Relaxed structures: Ga4AlInN6

Biaxial strain was applied to Ga4AlInN6 in the (11-20) plane. Positive strain is tensile. Indices refer to the conventional cell of the ordered crystal (R3). The atoms and the rest of the lattice relaxed, so that the only stress is the imposed one.

Ga4AlInN6 (R3), relaxed in HSE06 (VASP):
{"group": "R3", "cell": {"a": 5.593, "c": 15.688}, "sites": [["Al", "3a", 0, 0, 0.1656], ["Ga", "3a", 0, 0, 0.503], ["Ga", "9b", 0.0015, 0.6732, 0.3334], ["In", "3a", 0, 0, 0.835], ["N", "3a", 0, 0, 0.0414], ["N", "3a", 0, 0, 0.3777], ["N", "3a", 0, 0, 0.7], ["N", "9b", 0.0104, 0.6438, 0.8757]]}

Ga4AlInN6 (R3), -1% biaxial strain in the (11-20) plane, relaxed in HSE06 (VASP):
12
Lattice="4.5022 -3.0138 2.8149 0.7778 -6.0345 -0.0003 4.5024 -3.0141 -2.8155" pbc="T T T"
N 6.458 -5.602 -1.073
Ga 2.047 -5.011 -0.932
Ga 4.487 -3.033 -0.918
N 4.023 -7.579 -0.788
In 8.174 -10.081 0.006
N 6.847 -8.442 0.008
Ga 4.923 -6.07 0.003
N 3.693 -4.554 0.008
Al 1.618 -1.996 0.001
N 0.4 -0.494 0.007
N 5.429 -6.437 1.832
Ga 3.258 -4.029 1.84

Ga4AlInN6 (R3), -1% biaxial strain in the (11-20) plane, relaxed in PBEsol (VASP):
12
Lattice="4.5068 -3.0199 2.8153 0.783 -6.04 -0.0002 4.507 -3.0201 -2.8158" pbc="T T T"
N 6.466 -5.616 -1.072
Ga 2.05 -5.017 -0.931
Ga 4.491 -3.039 -0.919
N 4.035 -7.59 -0.787
In 8.186 -10.095 0.007
N 6.856 -8.453 0.009
Ga 4.93 -6.078 0.003
N 3.7 -4.562 0.008
Al 1.618 -1.996 0.002
N 0.4 -0.494 0.008
N 5.439 -6.449 1.829
Ga 3.263 -4.033 1.841

Ga4AlInN6 (R3), -1% biaxial strain in the (11-20) plane, relaxed in r2SCAN (VASP):
12
Lattice="4.5118 -3.021 2.8203 0.7806 -6.0472 -0.0003 4.5121 -3.0213 -2.8211" pbc="T T T"
N 6.47 -5.617 -1.081
Ga 2.051 -5.021 -0.933
Ga 4.496 -3.039 -0.919
N 4.03 -7.597 -0.785
In 8.194 -10.105 0.006
N 6.862 -8.46 0.008
Ga 4.934 -6.084 0.002
N 3.703 -4.565 0.008
Al 1.62 -1.999 0.001
N 0.403 -0.497 0.008
N 5.445 -6.448 1.835
Ga 3.265 -4.037 1.844

Ga4AlInN6 (R3), +1% biaxial strain in the (11-20) plane, relaxed in HSE06 (VASP):
12
Lattice="4.5934 -3.075 2.7776 0.7935 -6.1564 0.0005 4.5931 -3.0746 -2.7765" pbc="T T T"
N 6.597 -5.72 -1.035
Ga 2.082 -5.108 -0.912
Ga 4.572 -3.087 -0.902
N 4.109 -7.736 -0.762
In 8.328 -10.268 -0.006
N 6.987 -8.616 -0.008
Ga 5.018 -6.187 -0.002
N 3.77 -4.649 -0.007
Al 1.655 -2.04 -0.001
N 0.418 -0.514 -0.007
N 5.54 -6.577 1.827
Ga 3.32 -4.104 1.824

Ga4AlInN6 (R3), +1% biaxial strain in the (11-20) plane, relaxed in PBEsol (VASP):
12
Lattice="4.5981 -3.0812 2.7779 0.7989 -6.1621 0.0004 4.5978 -3.0809 -2.777" pbc="T T T"
N 6.605 -5.735 -1.035
Ga 2.085 -5.113 -0.912
Ga 4.576 -3.093 -0.904
N 4.121 -7.747 -0.76
In 8.339 -10.282 -0.006
N 6.996 -8.628 -0.008
Ga 5.024 -6.195 -0.002
N 3.777 -4.657 -0.008
Al 1.654 -2.039 -0.001
N 0.418 -0.515 -0.007
N 5.551 -6.589 1.825
Ga 3.325 -4.108 1.824

Ga4AlInN6 (R3), +1% biaxial strain in the (11-20) plane, relaxed in r2SCAN (VASP):
12
Lattice="4.6032 -3.0824 2.7839 0.7964 -6.1693 0.0005 4.6029 -3.082 -2.7829" pbc="T T T"
N 6.61 -5.735 -1.043
Ga 2.086 -5.118 -0.915
Ga 4.581 -3.095 -0.905
N 4.117 -7.755 -0.759
In 8.348 -10.291 -0.005
N 7.001 -8.634 -0.008
Ga 5.03 -6.202 -0.002
N 3.779 -4.661 -0.008
Al 1.657 -2.043 -0.001
N 0.421 -0.519 -0.007
N 5.558 -6.588 1.832
Ga 3.327 -4.112 1.827

Ga4AlInN6 (R3), +2% biaxial strain in the (11-20) plane, relaxed in HSE06 (VASP):
12
Lattice="4.6391 -3.1057 2.7628 0.8014 -6.2173 0.0012 4.6384 -3.1048 -2.7604" pbc="T T T"
N 6.666 -5.778 -1.018
Ga 2.1 -5.156 -0.905
Ga 4.616 -3.115 -0.896
N 4.152 -7.814 -0.75
In 8.406 -10.363 -0.01
N 7.056 -8.703 -0.014
Ga 5.066 -6.246 -0.003
N 3.808 -4.695 -0.014
Al 1.673 -2.062 -0.002
N 0.425 -0.524 -0.014
N 5.596 -6.646 1.827
Ga 3.351 -4.143 1.817

Ga4AlInN6 (R3), +2% biaxial strain in the (11-20) plane, relaxed in PBEsol (VASP):
12
Lattice="4.6438 -3.112 2.7608 0.8068 -6.2231 0.001 4.6431 -3.1111 -2.7587" pbc="T T T"
N 6.674 -5.794 -1.017
Ga 2.103 -5.162 -0.903
Ga 4.619 -3.12 -0.897
N 4.164 -7.826 -0.747
In 8.417 -10.376 -0.01
N 7.066 -8.715 -0.015
Ga 5.072 -6.255 -0.004
N 3.815 -4.704 -0.015
Al 1.673 -2.061 -0.002
N 0.426 -0.525 -0.014
N 5.607 -6.658 1.824
Ga 3.356 -4.147 1.816

Ga4AlInN6 (R3), +2% biaxial strain in the (11-20) plane, relaxed in r2SCAN (VASP):
12
Lattice="4.6489 -3.1131 2.7666 0.8043 -6.2304 0.0009 4.6483 -3.1123 -2.7648" pbc="T T T"
N 6.678 -5.794 -1.025
Ga 2.104 -5.166 -0.905
Ga 4.625 -3.121 -0.899
N 4.159 -7.834 -0.746
In 8.425 -10.386 -0.011
N 7.071 -8.721 -0.015
Ga 5.077 -6.261 -0.004
N 3.818 -4.708 -0.015
Al 1.676 -2.066 -0.002
N 0.43 -0.529 -0.014
N 5.613 -6.657 1.83
Ga 3.358 -4.15 1.819

Ga4AlInN6 (R3), +2% biaxial strain in the (11-20) plane, other dimensions held, relaxed in HSE06 (VASP):
12
Lattice="4.6388 -3.1052 2.7966 0.8014 -6.2173 0 4.6388 -3.1052 -2.7966" pbc="T T T"
N 6.663 -5.776 -1.04
Ga 2.102 -5.157 -0.921
Ga 4.618 -3.117 -0.909
N 4.151 -7.812 -0.768
In 8.409 -10.368 -0.008
N 7.057 -8.703 -0.01
Ga 5.067 -6.247 -0.003
N 3.806 -4.693 -0.009
Al 1.674 -2.064 -0.001
N 0.423 -0.521 -0.008
N 5.594 -6.643 1.841
Ga 3.351 -4.145 1.837

Ga4AlInN6 (R3), +2% biaxial strain in the (11-20) plane, other dimensions held, relaxed in PBEsol (VASP):
12
Lattice="4.6435 -3.1115 2.7961 0.8068 -6.2231 0 4.6435 -3.1115 -2.7961" pbc="T T T"
N 6.671 -5.791 -1.039
Ga 2.105 -5.163 -0.92
Ga 4.622 -3.122 -0.91
N 4.163 -7.823 -0.766
In 8.421 -10.382 -0.007
N 7.066 -8.714 -0.01
Ga 5.073 -6.256 -0.003
N 3.813 -4.701 -0.009
Al 1.674 -2.063 -0.001
N 0.424 -0.522 -0.008
N 5.604 -6.655 1.838
Ga 3.356 -4.149 1.837

Ga4AlInN6 (R3), +2% biaxial strain in the (11-20) plane, other dimensions held, relaxed in r2SCAN (VASP):
12
Lattice="4.6486 -3.1127 2.8017 0.8043 -6.2304 0 4.6486 -3.1127 -2.8017" pbc="T T T"
N 6.676 -5.792 -1.048
Ga 2.106 -5.168 -0.922
Ga 4.627 -3.122 -0.911
N 4.158 -7.831 -0.765
In 8.429 -10.392 -0.008
N 7.071 -8.721 -0.01
Ga 5.078 -6.262 -0.003
N 3.816 -4.705 -0.009
Al 1.677 -2.067 -0.001
N 0.427 -0.526 -0.008
N 5.611 -6.654 1.844
Ga 3.358 -4.152 1.84
